Relaxed structures: ZnIn2S2Se2

In ZnIn2S2Se2, one S atom in 10 (site 2 of 2) was replaced by P, Cl or As. All runs used one cell of 35 atoms, in which the atoms and the lattice relaxed.

P substituting for S (site 2 of 2) in ZnIn2S2Se2 (P1), 1 in 10, spin-polarized, relaxed in r2SCAN:
35
Lattice="-2.776 -8.3831 5.7894 8.4014 -2.7791 5.7044 -8.4382 2.9553 5.7626" pbc="T T T"
In -2.873 -0.014 2.871
Se -1.375 -4.077 4.245
S 1.378 -1.528 4.309
S -4.216 -1.505 4.352
Zn 2.781 -2.749 5.744
In -0.008 -0.004 5.719
In -0.015 -5.688 5.75
Zn -2.811 -2.746 5.763
In -5.582 0.005 5.781
S -1.519 -7.06 7.185
S -1.514 -1.363 7.168
S 4.009 -1.382 7.201
S -7.135 -1.311 7.206
Se 1.579 -4.287 7.254
Se 7.19 -4.35 7.309
Se -4.041 -4.223 7.312
Se -4.013 1.45 7.282
In -0.033 -8.412 8.649
In -0.04 -2.769 8.602
In -5.656 -2.697 8.646
Se -4.137 -6.764 9.998
Se 1.447 -6.756 9.986
Se 1.475 -1.161 9.968
Se -4.137 -1.049 9.993
S -7.031 -4.2 10.079
S -1.435 -4.227 10.058
P 4.264 -9.901 10.186
In 2.732 -8.408 11.522
Zn -0.023 -5.452 11.477
Zn -5.621 -5.442 11.48
In -2.812 -2.716 11.482
Zn -0.043 0.049 11.488
S -4.357 -4.054 12.882
Se -1.211 -6.967 13.005
In -2.933 -5.509 14.301

P substituting for S (site 2 of 2) in ZnIn2S2Se2 (P1), 1 in 10, spin-polarized, relaxed in PBEsol:
35
Lattice="-2.7229 -8.2646 5.7236 8.2693 -2.7481 5.6411 -8.3093 2.9328 5.7095" pbc="T T T"
Se -1.135 -1.576 1.642
In -2.826 0 2.844
Se -1.348 -4 4.151
S 1.326 -1.547 4.24
S -4.185 -1.508 4.285
In -0.012 -5.598 5.678
Zn -2.763 -2.707 5.689
Zn 2.752 -2.697 5.687
In -5.494 0.03 5.724
In -0.005 0.004 5.662
S -1.539 -6.927 7.115
S -1.534 -1.313 7.113
Se 1.603 -4.255 7.199
S 3.904 -1.317 7.165
S -7.052 -1.243 7.168
Se -3.909 1.423 7.244
Se -3.919 -4.195 7.257
In -0.03 -2.719 8.509
In -0.029 -8.283 8.55
In -5.53 -2.634 8.55
Se 1.481 -1.081 9.839
Se -4.026 -6.613 9.863
Se 1.463 -6.617 9.858
S -1.433 -4.192 9.939
S -6.931 -4.146 9.945
Se -3.999 -0.951 9.879
P 4.075 -9.902 10
In 2.713 -8.312 11.38
Zn -0.015 -5.373 11.367
Zn -5.523 -5.348 11.356
In -2.749 -2.662 11.386
Zn -0.072 0.06 11.36
S -4.328 -3.952 12.779
Se -1.151 -6.892 12.908
In -2.936 -5.471 14.168

Cl substituting for S (site 2 of 2) in ZnIn2S2Se2 (P1), 1 in 10, relaxed in r2SCAN:
35
Lattice="-2.7961 -8.4076 5.7926 8.4476 -2.7471 5.7595 -8.4457 2.9535 5.7764" pbc="T T T"
In -2.878 -0.033 2.91
Se -1.346 -4.045 4.302
S 1.385 -1.512 4.335
S -4.233 -1.525 4.376
In -0.01 0.005 5.75
In 0.004 -5.695 5.796
Zn 2.772 -2.762 5.758
Zn -2.824 -2.728 5.807
In -5.608 0.009 5.784
Zn -8.317 2.752 5.915
S -1.529 -7.065 7.227
S -7.159 -1.35 7.187
S 4.035 -1.436 7.241
S -1.519 -1.348 7.207
Se 1.592 -4.278 7.306
Se 7.179 -4.33 7.319
Se -4.029 1.447 7.285
Se -4.027 -4.227 7.363
In -0.043 -2.755 8.638
In -0.026 -8.436 8.683
In -5.679 -2.692 8.678
Se -4.157 -6.785 10.015
Se 1.491 -6.76 9.974
Se 1.481 -1.117 10
Se -4.169 -1.033 9.997
S -7.042 -4.212 10.114
S -1.417 -4.222 10.108
Cl 4.333 -9.842 10.251
Zn -5.634 -5.468 11.512
Zn 0.018 -5.454 11.492
In -2.846 -2.7 11.487
In 2.671 -8.297 11.709
S -4.357 -4.078 12.927
Se -1.163 -7.009 13.026
In -2.747 -5.388 14.293

Cl substituting for S (site 2 of 2) in ZnIn2S2Se2 (P1), 1 in 10, relaxed in PBEsol:
35
Lattice="-2.7604 -8.3019 5.72 8.341 -2.7052 5.6986 -8.3337 2.9217 5.7136" pbc="T T T"
In -2.837 -0.032 2.878
Se -1.281 -3.939 4.219
S -4.209 -1.54 4.305
S 1.336 -1.527 4.267
In 0.004 -5.616 5.731
Zn -2.784 -2.697 5.738
Zn 2.739 -2.729 5.691
In -5.54 0.016 5.717
In -0.012 0.013 5.69
Zn -8.209 2.727 5.847
S -7.108 -1.305 7.125
S -1.548 -6.945 7.167
S 3.943 -1.385 7.186
S -1.541 -1.301 7.152
Se -3.938 1.401 7.23
Se 1.616 -4.254 7.257
Se 7.126 -4.308 7.271
Se -3.936 -4.206 7.305
In -0.038 -2.713 8.543
In -0.023 -8.328 8.581
In -5.603 -2.655 8.578
Se 1.513 -6.628 9.822
Se -4.07 -6.654 9.864
Se -4.082 -0.975 9.853
Se 1.494 -1.049 9.859
S -6.981 -4.189 9.975
S -1.425 -4.199 9.974
Cl 4.257 -9.721 10.131
Zn -5.558 -5.397 11.376
Zn 0.024 -5.386 11.36
In -2.808 -2.653 11.362
In 2.631 -8.173 11.58
S -4.34 -3.992 12.805
Se -1.104 -6.95 12.906
In -2.695 -5.299 14.128

As substituting for S (site 2 of 2) in ZnIn2S2Se2 (P1), 1 in 10, spin-polarized, relaxed in r2SCAN:
35
Lattice="-2.7767 -8.3987 5.8054 8.4083 -2.7966 5.7042 -8.4564 2.9632 5.7742" pbc="T T T"
In -2.883 -0.01 2.878
Se -1.376 -4.089 4.263
S 1.382 -1.526 4.315
S -4.213 -1.511 4.365
In -0.007 -0.001 5.725
In -0.019 -5.709 5.758
Zn -2.813 -2.755 5.777
Zn 2.777 -2.753 5.757
In -5.576 -0.005 5.796
Zn -8.422 2.77 5.836
S -1.521 -7.082 7.2
S -1.51 -1.368 7.176
S 3.995 -1.391 7.226
S -7.144 -1.303 7.221
Se 7.187 -4.39 7.34
Se 1.575 -4.301 7.259
Se -4.054 -4.223 7.331
Se -4.023 1.465 7.292
In -0.038 -2.779 8.609
In -0.028 -8.424 8.672
In -5.675 -2.7 8.662
Se -4.145 -6.779 10.021
Se 1.444 -6.76 10.004
Se 1.489 -1.184 9.982
Se -4.159 -1.045 10.01
As 4.199 -10.027 10.142
S -7.047 -4.207 10.096
S -1.442 -4.225 10.068
In 2.712 -8.424 11.549
Zn -0.031 -5.454 11.485
Zn -5.632 -5.447 11.497
In -2.824 -2.715 11.488
S -4.369 -4.051 12.887
Se -1.209 -6.969 13.014
In -2.945 -5.513 14.305

As substituting for S (site 2 of 2) in ZnIn2S2Se2 (P1), 1 in 10, spin-polarized, relaxed in PBEsol:
35
Lattice="-2.7322 -8.279 5.7381 8.2835 -2.7597 5.6387 -8.335 2.9334 5.7184" pbc="T T T"
Se -1.152 -1.596 1.668
In -2.839 0.004 2.851
Se -1.348 -4.007 4.168
S 1.332 -1.541 4.244
S -4.187 -1.514 4.297
In -0.016 -5.616 5.685
Zn -2.771 -2.717 5.704
Zn 2.746 -2.696 5.7
In -5.498 0.019 5.734
In -0.004 0.008 5.667
S -1.544 -6.942 7.13
S -1.531 -1.317 7.118
Se 1.599 -4.265 7.204
S 3.899 -1.322 7.181
S -7.071 -1.239 7.177
Se -3.943 -4.199 7.269
Se -3.926 1.436 7.251
In -0.032 -2.728 8.515
In -0.029 -8.288 8.574
In -5.566 -2.65 8.558
Se 1.491 -1.099 9.847
As 4.009 -10.038 9.94
Se -4.044 -6.627 9.885
Se 1.461 -6.62 9.874
S -1.443 -4.193 9.944
Se -4.04 -0.961 9.893
S -6.96 -4.162 9.961
In 2.7 -8.335 11.394
Zn -5.542 -5.354 11.373
Zn -0.025 -5.375 11.37
In -2.767 -2.668 11.388
Zn -0.04 -0.007 11.414
S -4.344 -3.951 12.783
Se -1.153 -6.893 12.913
In -2.95 -5.473 14.173
